Relaxed structures: TiO2

The amount of Sb in TiO2 was varied, by putting it in place of one Ti atom in cells of 30 and 12 atoms. In each cell the atoms and the lattice relaxed.

Sb substituting for Ti in TiO2 (I41/amd), 10% Sb, relaxed in r2SCAN (VASP):
{"group": "I-4", "cell": {"a": 8.534, "c": 9.604}, "sites": [["O", "4e", 0, 0, 0.2064], ["O", "4f", 0, 0.5, 0.0423], ["O", "8g", 0.0994, 0.8009, 0.5417], ["O", "8g", 0.1007, 0.3011, 0.7063], ["O", "8g", 0.101, 0.3006, 0.2931], ["O", "8g", 0.1011, 0.7985, 0.9572], ["Sb", "2a", 0, 0, 0], ["Ti", "2c", 0, 0.5, 0.25], ["Ti", "8g", 0.0967, 0.3006, 0.4978], ["Ti", "8g", 0.1032, 0.7945, 0.7447]]}

Sb substituting for Ti in TiO2 (I41/amd), 10% Sb, relaxed in PBEsol (VASP):
{"group": "I-4", "cell": {"a": 8.51, "c": 9.587}, "sites": [["O", "4e", 0, 0, 0.2077], ["O", "4f", 0, 0.5, 0.0422], ["O", "8g", 0.0993, 0.8013, 0.5413], ["O", "8g", 0.1004, 0.3011, 0.7065], ["O", "8g", 0.1015, 0.3012, 0.2932], ["O", "8g", 0.102, 0.7974, 0.956], ["Sb", "2a", 0, 0, 0], ["Ti", "2c", 0, 0.5, 0.25], ["Ti", "8g", 0.0961, 0.3005, 0.4976], ["Ti", "8g", 0.1035, 0.794, 0.7443]]}

Sb substituting for Ti in TiO2 (I41/amd), 25% Sb, relaxed in r2SCAN (VASP):
{"group": "C222", "cell": {"a": 5.44, "b": 9.794, "c": 5.441}, "sites": [["O", "4g", 0, 0.2071, 0], ["O", "4h", 0, 0.2907, 0.5], ["O", "8l", 0.2461, 0.4545, 0.7458], ["Sb", "2a", 0, 0, 0], ["Ti", "2c", 0, 0.5, 0.5], ["Ti", "4k", 0.25, 0.25, 0.7396]]}

Sb substituting for Ti in TiO2 (I41/amd), 25% Sb, relaxed in PBEsol (VASP):
{"group": "C222", "cell": {"a": 5.427, "b": 9.851, "c": 5.427}, "sites": [["O", "4g", 0, 0.2085, 0], ["O", "4h", 0, 0.2907, 0.5], ["O", "8l", 0.2438, 0.4519, 0.7433], ["Sb", "2a", 0, 0, 0], ["Ti", "2c", 0, 0.5, 0.5], ["Ti", "4k", 0.25, 0.25, 0.7396]]}
